Relaxed structures: Pt2Al3

In Pt2Al3, one Pt atom in 18 was replaced by Mg or W. All runs used one cell of 45 atoms, in which the atoms and the lattice relaxed.

Mg substituting for Pt in Pt2Al3 (P-3m1), 1 in 18, relaxed in r2SCAN:
{"group": "R3m", "cell": {"a": 12.718, "c": 15.541}, "sites": [["Al", "3a", 0, 0, 0.2288], ["Al", "3a", 0, 0, 0.5587], ["Al", "3a", 0, 0, 0.9002], ["Al", "9b", 0.0941, 0.5471, 0.3239], ["Al", "9b", 0.1101, 0.555, 0.659], ["Al", "9b", 0.1109, 0.2218, 0.3269], ["Al", "9b", 0.2174, 0.4349, 0.4579], ["Al", "9b", 0.2217, 0.1108, 0.1116], ["Al", "9b", 0.2219, 0.4438, 0.1095], ["Al", "18c", 0.0003, 0.3292, 0.2271], ["Mg", "3a", 0, 0, 0.7297], ["Pt", "3a", 0, 0, 0.0568], ["Pt", "3a", 0, 0, 0.3889], ["Pt", "9b", 0.1081, 0.2163, 0.8281], ["Pt", "9b", 0.1097, 0.2194, 0.4993], ["Pt", "9b", 0.1106, 0.2212, 0.1659], ["Pt", "18c", 0.0008, 0.3334, 0.0546]]}

Mg substituting for Pt in Pt2Al3 (P-3m1), 1 in 18, relaxed in PBEsol:
{"group": "R3m", "cell": {"a": 12.698, "c": 15.52}, "sites": [["Al", "3a", 0, 0, 0.2289], ["Al", "3a", 0, 0, 0.5589], ["Al", "3a", 0, 0, 0.9001], ["Al", "9b", 0.0943, 0.5472, 0.3238], ["Al", "9b", 0.1101, 0.5551, 0.6588], ["Al", "9b", 0.1109, 0.2218, 0.3267], ["Al", "9b", 0.2177, 0.4353, 0.4579], ["Al", "9b", 0.2218, 0.1109, 0.1117], ["Al", "9b", 0.2219, 0.4438, 0.1094], ["Al", "18c", 0.0003, 0.3292, 0.2274], ["Mg", "3a", 0, 0, 0.7292], ["Pt", "3a", 0, 0, 0.0573], ["Pt", "3a", 0, 0, 0.3893], ["Pt", "9b", 0.1084, 0.2168, 0.8278], ["Pt", "9b", 0.1096, 0.2192, 0.4988], ["Pt", "9b", 0.1106, 0.2212, 0.1653], ["Pt", "18c", 0.0007, 0.3336, 0.0553]]}

W substituting for Pt in Pt2Al3 (P-3m1), 1 in 18, relaxed in r2SCAN:
{"group": "R3m", "cell": {"a": 12.643, "c": 15.659}, "sites": [["Al", "3a", 0, 0, 0.1005], ["Al", "3a", 0, 0, 0.4369], ["Al", "3a", 0, 0, 0.7692], ["Al", "9b", 0.1077, 0.5538, 0.5582], ["Al", "9b", 0.1105, 0.5552, 0.2208], ["Al", "9b", 0.111, 0.2221, 0.2206], ["Al", "9b", 0.2188, 0.1094, 0.0082], ["Al", "9b", 0.2215, 0.1107, 0.3401], ["Al", "9b", 0.2222, 0.4443, 0.3398], ["Al", "18c", 0.0003, 0.335, 0.1051], ["Pt", "3a", 0, 0, 0.2756], ["Pt", "3a", 0, 0, 0.6113], ["Pt", "9b", 0.2207, 0.4413, 0.8353], ["Pt", "9b", 0.2215, 0.1107, 0.4995], ["Pt", "9b", 0.2216, 0.4432, 0.4994], ["Pt", "18c", 0.0022, 0.3341, 0.279], ["W", "3a", 0, 0, 0.9359]]}

W substituting for Pt in Pt2Al3 (P-3m1), 1 in 18, relaxed in PBEsol:
{"group": "R3m", "cell": {"a": 12.624, "c": 15.633}, "sites": [["Al", "3a", 0, 0, 0.1006], ["Al", "3a", 0, 0, 0.4366], ["Al", "3a", 0, 0, 0.769], ["Al", "9b", 0.1078, 0.5539, 0.5583], ["Al", "9b", 0.1105, 0.5552, 0.2208], ["Al", "9b", 0.1111, 0.2221, 0.2205], ["Al", "9b", 0.2189, 0.1095, 0.0083], ["Al", "9b", 0.2215, 0.1107, 0.3403], ["Al", "9b", 0.2222, 0.4444, 0.34], ["Al", "18c", 0.0001, 0.3348, 0.1049], ["Pt", "3a", 0, 0, 0.2749], ["Pt", "3a", 0, 0, 0.6106], ["Pt", "9b", 0.2208, 0.4415, 0.8358], ["Pt", "9b", 0.2215, 0.1108, 0.5], ["Pt", "9b", 0.2218, 0.4436, 0.5], ["Pt", "18c", 0.0022, 0.3342, 0.2784], ["W", "3a", 0, 0, 0.9359]]}
